Relaxed structures: GeSnS2Se2

A uniaxial stress strained a sheet of GeSnS2Se2 along a shortest lattice vector. Positive strain is tensile. The atoms and the rest of the lattice relaxed, so that the only stress is the imposed one.

A sheet of GeSnS2Se2, -2.4% uniaxial strain along a shortest lattice vector, relaxed in r2SCAN (VASP):
6
Lattice="3.552 0 0 0 6.3385 0 0 0 16.1016" pbc="T T F"
Se 0 4.32 6.454
S 1.776 0.979 6.65
Ge 0 0.032 8.038
Sn 1.776 3.145 8.037
S 0 2.007 9.466
Se 1.776 5.362 9.574

A sheet of GeSnS2Se2, -2.4% uniaxial strain along a shortest lattice vector, relaxed in PBEsol (GPAW):
6
Lattice="3.5206 0 0 0 6.2837 0 0 0 16.1016" pbc="T T F"
Se 0 4.291 6.444
S 1.76 0.974 6.634
Ge 0 0.028 8.032
Sn 1.76 3.119 8.043
S 0 1.977 9.48
Se 1.76 5.319 9.584

A sheet of GeSnS2Se2, -1.2% uniaxial strain along a shortest lattice vector, relaxed in r2SCAN (VASP):
6
Lattice="3.5956 0 0 0 6.3194 0 0 0 16.1016" pbc="T T F"
Se 0 4.309 6.46
S 1.798 0.975 6.653
Ge 0 0.032 8.041
Sn 1.798 3.135 8.034
S 0 2.002 9.458
Se 1.798 5.345 9.572

A sheet of GeSnS2Se2, -1.2% uniaxial strain along a shortest lattice vector, relaxed in PBEsol (GPAW):
6
Lattice="3.5639 0 0 0 6.2646 0 0 0 16.1016" pbc="T T F"
Se 0 4.277 6.45
S 1.782 0.968 6.638
Ge 0 0.028 8.034
Sn 1.782 3.11 8.041
S 0 1.975 9.473
Se 1.782 5.305 9.583

A sheet of GeSnS2Se2, +1.2% uniaxial strain along a shortest lattice vector, relaxed in r2SCAN (VASP):
6
Lattice="3.683 0 0 0 6.2785 0 0 0 16.1016" pbc="T T F"
Se 0 4.286 6.471
S 1.841 0.97 6.659
Ge 0 0.031 8.045
Sn 1.841 3.115 8.03
S 0 1.988 9.443
Se 1.841 5.306 9.57

A sheet of GeSnS2Se2, +1.2% uniaxial strain along a shortest lattice vector, relaxed in PBEsol (GPAW):
6
Lattice="3.6505 0 0 0 6.2244 0 0 0 16.1016" pbc="T T F"
Se 0 4.249 6.461
S 1.825 0.956 6.646
Ge 0 0.027 8.039
Sn 1.825 3.089 8.036
S 0 1.968 9.458
Se 1.825 5.272 9.579

A sheet of GeSnS2Se2, +2.4% uniaxial strain along a shortest lattice vector, relaxed in r2SCAN (VASP):
6
Lattice="3.7266 0 0 0 6.2578 0 0 0 16.1016" pbc="T T F"
Se 0 4.277 6.477
S 1.863 0.968 6.662
Ge 0 0.03 8.048
Sn 1.863 3.104 8.027
S 0 1.98 9.435
Se 1.863 5.285 9.569

A sheet of GeSnS2Se2, +2.4% uniaxial strain along a shortest lattice vector, relaxed in PBEsol (GPAW):
6
Lattice="3.6938 0 0 0 6.2037 0 0 0 16.1016" pbc="T T F"
Se 0 4.236 6.466
S 1.847 0.951 6.65
Ge 0 0.026 8.042
Sn 1.847 3.079 8.033
S 0 1.963 9.45
Se 1.847 5.254 9.577

A sheet of GeSnS2Se2, +2.4% uniaxial strain along a shortest lattice vector, other dimensions held, relaxed in r2SCAN (VASP):
6
Lattice="3.7266 0 0 0 6.2991 0 0 0 16.1016" pbc="T T F"
Se 0 4.304 6.481
S 1.863 0.975 6.665
Ge 0 0.031 8.047
Sn 1.863 3.124 8.028
S 0 1.993 9.432
Se 1.863 5.321 9.564

A sheet of GeSnS2Se2, +2.4% uniaxial strain along a shortest lattice vector, other dimensions held, relaxed in PBEsol (GPAW):
6
Lattice="3.6938 0 0 0 6.2448 0 0 0 16.1016" pbc="T T F"
Se 0 4.266 6.47
S 1.847 0.959 6.653
Ge 0 0.027 8.042
Sn 1.847 3.098 8.033
S 0 1.974 9.447
Se 1.847 5.287 9.573
